Sn4HgSeTe4 (R3m)

This crystal was modelled from Sn4GeSeTe4 (R3m) by replacing Ge by Hg.

Method
The DFT code relaxed the cell in r2SCAN, with the DFT code's soft PAW datasets, plane waves to 500 eV, Gaussian smearing of 0.1 eV. A copy was also relaxed with PBEsol and the machine-learned potential SevenNet-0.

Computing times, on virtual CPUs of a shared AMD EPYC server
Method | k-points | One run
r2SCAN | 8×8×8 | 2.4 min on 2 CPUs
PBEsol | 8×8×8 | 3.2 min on 1 CPU
r2SCAN+rVV10 | 8×8×8 | 1.7 min on 2 CPUs
HSE06 | 8×8×8 | 1.9 min on 16 CPUs
HSE12 | 8×8×8 | 2.3 min on 16 CPUs
SevenNet-0 | n/a | under 1 s on 1 CPU
One run is the wall time to compute the 10-atom cell from scratch, at fixed geometry with those k-points, plus any analysis of its bands, orbitals and charges, which differs between methods.

A machine-learned potential finds that this structure, once disturbed, distorts and gains at least 19 meV per atom. The density of states is a broadened average over interpolated bands, and can be 20% or more from the value at the Fermi level itself.

Structure
data_Sn4HgSeTe4
_symmetry_space_group_name_H-M 'R3m'
_symmetry_Int_Tables_number 160
_cell_length_a 4.441
_cell_length_b 4.441
_cell_length_c 53.764
_cell_angle_alpha 90
_cell_angle_beta 90
_cell_angle_gamma 120
loop_
_atom_site_label
_atom_site_fract_x
_atom_site_fract_y
_atom_site_fract_z
Hg1 0 0 0.8007
Se1 0 0 0.5014
Sn1 0 0 0.001
Sn2 0 0 0.1943
Sn3 0 0 0.4039
Sn4 0 0 0.5977
Te1 0 0 0.1058
Te2 0 0 0.3021
Te3 0 0 0.7046
Te4 0 0 0.8992

Properties
Property | Method and value
Formation energy (eV/atom) | r2SCAN gives −0.237, PBEsol gives −0.258, SevenNet-0 gives −0.286
Volume per atom (Å³) | r2SCAN gives 30.61, PBEsol gives 29.20, SevenNet-0 gives 31.31
Density of states at E_F (states/eV per atom) | r2SCAN gives 0.15, PBEsol gives 0.25
Highest phonon at Γ (cm⁻¹) | r2SCAN gives 136, PBEsol gives 133, SevenNet-0 gives 146

It has no band gap in r2SCAN.

Stability
At 0 K, PBEsol finds no imaginary vibration at the zone centre, though SevenNet-0 finds it unstable, with imaginary vibration in a supercell of 40 atoms (down to 31i cm⁻¹).